Relaxed structures: ZnS

In ZnS, a fraction x of the S atoms was replaced by Se. Every composition used one cell of 8 atoms with 4 of these sites, and the atoms and the lattice relaxed.

ZnS (F-43m), relaxed in vdW-DF3-opt2 (Quantum ESPRESSO):
{"group": "F-43m", "cell": {"a": 5.388}, "sites": [["S", "4d", 0.25, 0.25, 0.75], ["Zn", "4a", 0, 0, 0]]}

ZnS (F-43m), relaxed in WC (SIESTA):
{"group": "F-43m", "cell": {"a": 5.405}, "sites": [["S", "4d", 0.25, 0.25, 0.75], ["Zn", "4a", 0, 0, 0]]}

Zn4SeS3 (P-43m), relaxed in r2SCAN (VASP):
{"group": "P-43m", "cell": {"a": 5.457}, "sites": [["S", "3d", 0, 0, 0.5], ["Se", "1b", 0.5, 0.5, 0.5], ["Zn", "4e", 0.2435, 0.2435, 0.7565]]}

Zn4SeS3 (P-43m), relaxed in vdW-DF3-opt2 (Quantum ESPRESSO):
{"group": "P-43m", "cell": {"a": 5.459}, "sites": [["S", "3d", 0, 0, 0.5], ["Se", "1b", 0.5, 0.5, 0.5], ["Zn", "4e", 0.2435, 0.2435, 0.7565]]}

Zn2SeS (P-4m2), relaxed in vdW-DF3-opt2 (Quantum ESPRESSO):
{"group": "P-4m2", "cell": {"a": 3.91, "c": 5.53}, "sites": [["S", "1d", 0, 0, 0.5], ["Se", "1b", 0.5, 0.5, 0], ["Zn", "2g", 0, 0.5, 0.2631]]}

Zn2SeS (P-4m2), relaxed in WC (SIESTA):
{"group": "P-4m2", "cell": {"a": 3.923, "c": 5.548}, "sites": [["S", "1d", 0, 0, 0.5], ["Se", "1b", 0.5, 0.5, 0], ["Zn", "2g", 0, 0.5, 0.2635]]}

Zn4Se3S (P-43m), relaxed in vdW-DF3-opt2 (Quantum ESPRESSO):
{"group": "P-43m", "cell": {"a": 5.601}, "sites": [["S", "1a", 0, 0, 0], ["Se", "3c", 0, 0.5, 0.5], ["Zn", "4e", 0.2433, 0.2433, 0.2433]]}

ZnSe (F-43m), relaxed in vdW-DF3-opt2 (Quantum ESPRESSO):
{"group": "F-43m", "cell": {"a": 5.672}, "sites": [["Se", "4d", 0.25, 0.25, 0.75], ["Zn", "4a", 0, 0, 0]]}

ZnSe (F-43m), relaxed in WC (SIESTA):
{"group": "F-43m", "cell": {"a": 5.69}, "sites": [["Se", "4d", 0.25, 0.25, 0.75], ["Zn", "4a", 0, 0, 0]]}
